Computed properties of Hf5NbC3 (P31m)

Hf5NbC3 was built from Nb2C (P-3m1) by replacing 83.3% of the Nb by Hf in an ordered pattern.

Method
The geometry is from PBEsol (420 eV cutoff) under symmetry constraints. Values from the hybrid HSE06, the machine-learned potential PET-OMat-S and r2SCAN follow a separate relaxation.

Computing times, on virtual CPUs of a shared AMD EPYC server
Method | k-points | One run
PBEsol | 7×7×7 | 1.8 min on 1 CPU
r2SCAN | 7×7×7 | 74 s on 1 CPU
HSE06 | 7×7×7 | 2.4 min on 8 CPUs
PET-OMat-S | n/a | under 1 s on 1 CPU
PBEsol+DMFT (w2dynamics) | 6×8×8 | not given
One run is the wall time to compute the 9-atom cell from scratch, at fixed geometry with those k-points, plus any analysis of its bands, orbitals and charges, which differs between methods. DMFT's k-points and times are for primitive cells, which can have fewer atoms, and one run covers its bands and all the iterations of its loop.

The formation energy's elemental references include diamond-cubic C. HSE06 tends to make a metal's bands too wide and its moments too large, so a GGA is often nearer to measurement. The density of states is a broadened average over interpolated bands, and can be 20% or more from the value at the Fermi level itself.

Properties
Property | PBEsol | HSE06 | PET-OMat-S | r2SCAN
Formation energy (eV/atom) | −0.646 | −0.700 | −0.658 | −0.730
Volume per atom (Å³) | 15.58 | 16.09 | 16.14 | 15.99
Bulk modulus (GPa) | 150 | n/a | 145 | n/a
Density of states within 0.4 eV of E_F (states/eV per atom) | 0.74 | 0.53 | n/a | 0.67
Shear modulus (GPa) | 53 | n/a | 52 | n/a

It has no band gap in PBEsol, and the states at the Fermi level are mainly Hf d. It has none in HSE06 either. Dynamical mean-field theory (PBEsol+DMFT in w2dynamics; U = 3 eV and J = 0.48 eV on Nb d) describes the paramagnet at 600 K. Such results depend on U and J. The paramagnet is a Fermi liquid. It has a mass enhancement of 1.0 and no large unscreened d moment.

Stability
At 0 K, PBEsol finds no imaginary vibration at the zone centre, though r2SCAN finds almost no stiffness against one strain. Its PBEsol energy of mixing from Nb2C and Hf2C in the P-3m1 structure is +11 meV/atom.

Structure
data_Hf5NbC3
_symmetry_space_group_name_H-M 'P31m'
_symmetry_Int_Tables_number 157
_cell_length_a 5.573
_cell_length_b 5.573
_cell_length_c 5.213
_cell_angle_alpha 90
_cell_angle_beta 90
_cell_angle_gamma 120
loop_
_atom_site_label
_atom_site_fract_x
_atom_site_fract_y
_atom_site_fract_z
C1 0 0.3299 0.0025
Hf1 0 0.6688 0.7565
Hf2 0.3333 0.6667 0.2441
Nb1 0 0 0.2347